Computed properties of Cu2CdGeS2Te2 (P1)

This crystal was built from Cu2CdGeS2Te2 (Fmm2) by rearranging the Cu and Cd atoms into a pattern of space group P1.

VASP relaxed the cell in r2SCAN, with PBE PAW potentials (S, Cu, Ge_d, Cd, Te), a 500 eV cutoff, Gaussian smearing of 0.1 eV. That geometry also served for the hybrid HSE06 (VASP). A copy was also relaxed with PBEsol (VASP).

Computing times, on virtual CPUs of a shared Intel Xeon server
Method | k-points | One run
r2SCAN (VASP) | 5×5×4 | not given
r2SCAN (GPAW) | 5×5×4 | 16 min on 8 CPUs
PBEsol (VASP) | 5×5×4 | not given
HSE06 (VASP) | 3×3×2 | not given
One run is the wall time to compute the 16-atom cell from scratch, at fixed geometry with those k-points, plus any analysis of its bands, orbitals and charges, which differs between methods.

Spin-orbit coupling is left out of the properties listed below, though the crystal holds Te. The formation energy's elemental references include the S8 molecule.

The crystal is triclinic (P1). Its primitive cell in fractional coordinates:
a, b, c = 7.038, 7.019, 8.175 Å; α, β, γ = 89.95°, 90.37°, 107.74°
S 0.0921 0.9089 0.718
S 0.6305 0.408 0.2441
S 0.0845 0.8819 0.2743
S 0.6004 0.4042 0.7623
Cu 0.2692 0.2473 0.7347
Cu 0.7388 0.749 0.2583
Cu 0.7459 0.7465 0.7415
Cu 0.6939 0.2861 0.5126
Cd 0.2535 0.2662 0.2633
Cd 0.2144 0.795 0.9919
Ge 0.2225 0.7798 0.5031
Ge 0.712 0.2832 0.9973
Te 0.0799 0.3966 0.5223
Te 0.6287 0.8952 0.9983
Te 0.6067 0.9022 0.5005
Te 0.0987 0.3781 0.9774

Band gap (eV): r2SCAN gives 0.05, HSE06 gives 0.61, PBEsol gives 0.00
Formation energy (eV/atom): r2SCAN gives −0.312, PBEsol gives −0.224
Volume per atom (Å³): r2SCAN gives 24.04, PBEsol gives 23.46

The r2SCAN gap is so narrow that the bands may be crossed or inverted.

At 0 K, the machine-learned potential PET-OMat-S finds no imaginary vibration at the zone centre. In r2SCAN another ordering, of space group Fmm2, lies 17 meV/atom lower.